ErAgNi6O8 (R-3)

The starting structure is that of NaHoPd6O8 (Pm-3), with Ho replaced by Er, Pd replaced by Ni, and Na replaced by Ag.

VASP relaxed the atoms and the lattice in PBE+U, with PBE PAW potentials (O, Ni_pv, Ag, Er_3), a 520 eV cutoff, Gaussian smearing of 0.05 eV, U = 6.2 eV on Ni d and 4×4×4 k-points along the computed cell's own vectors. r2SCAN was run once at that geometry, with no U, from the same starting spins. The spins are collinear and spin–orbit coupling is left out, so no moment has an orbital part. An atom's moment is the part within a sphere round it, so the atoms' moments needn't add up to the cell's. In a test, such moments on V to Ni lay typically 0.2 to 0.4 μB from measured ordered moments. In a test, a search of spin orders like the one below ended with antiparallel spins for three in four known antiferromagnets, and with parallel ones for seven in eight ferromagnets.

Computing times, on virtual CPUs of a shared Intel Xeon server
Method | k-points | Work | Runs | Total CPU time
PBE+U (VASP) | 4×4×4 | 1 cell of 16 atoms, relaxed | 11 | 5.7 h
r2SCAN (VASP) | 4×4×4 | 1 cell of 16 atoms, fixed geometry | 1 | 62 min
A total includes any relaxation, mostly from another method's geometry, and further runs for band edges, spin states, other properties or references, whose cells and meshes can differ.

The 4f electrons of Er are frozen in the core, as in Er³⁺, so no computed moment includes theirs. By Hund's rules the free ion has 9 μB, from spin and orbit together, and a crystal's field can lower that. The PBE+U formation energy is against the pure elements, each relaxed by the same method but with no U on Ni. It includes the fitted corrections of Wang et al. (2021) that the Materials Project uses: −0.687 eV for each O and −2.541 eV for each Ni. In a test on known compounds, such values lay typically 0.05 eV per atom from measured enthalpies, and over 0.18 in one case of ten. It doesn't show whether the crystal is stable against other compounds.

The crystal is trigonal (R-3). Its 16-atom cell in POSCAR format:
ErAgNi6O8
1.0
5.6795 -0.0493 -0.0493
-0.0493 5.6795 -0.0493
-0.0493 -0.0493 5.6795
O Ni Ag Er
8 6 1 1
Direct
0.2406 0.2406 0.2406
0.7594 0.7594 0.7594
0.756 0.7683 0.2383
0.7683 0.2383 0.756
0.244 0.2317 0.7617
0.2317 0.7617 0.244
0.2383 0.756 0.7683
0.7617 0.244 0.2317
0.2565 0.9989 0.5015
0.7435 0.0011 0.4985
0.5015 0.2565 0.9989
0.4985 0.7435 0.0011
0.9989 0.5015 0.2565
0.0011 0.4985 0.7435
0.5 0.5 0.5
0 0 0

Spin moments in μB, without the 4f electrons of Er, in the same order of atoms:
PBE+U: 0.13 −0.13 −0.07 −0.07 0.07 0.07 −0.07 0.07 1.75 −1.75 1.75 −1.75 1.75 −1.75 0.00 0.00
r2SCAN: 0.01 −0.02 0.02 0.02 −0.02 −0.02 0.02 −0.02 0.08 −0.06 0.08 −0.06 0.08 −0.06 0.00 0.00

Net spin moment of the 16-atom cell, without the 4f electrons of Er: PBE+U gives 0.00 μB, r2SCAN gives 0.04 μB
Formation energy: PBE+U gives −1.231 eV/atom
Volume: PBE+U gives 11.45 Å³ per atom

In PBE+U the state given has antiparallel spins that cancel, and a gap at the computed k-points. Its spins started with sizes of 3 μB on Ni. The crystal was first relaxed from a start with parallel spins, and two other patterns of signs were then tried at that geometry. The lower lay 160 meV per atom of Ni below the first state, so it was relaxed in its turn and is the one given. The first had parallel spins, with a net moment of 10.89 μB for this cell. An order that wasn't tried may lie lower. The relaxation kept the symmetry of the atoms and their starting spins. Any distortions of under 0.02 Å were then averaged out. The crystal started in the space group Pm-3 and ended in R-3. That change may belong to this one state at 0 K, and need not be seen in a sample. r2SCAN reached another spin state than PBE+U did.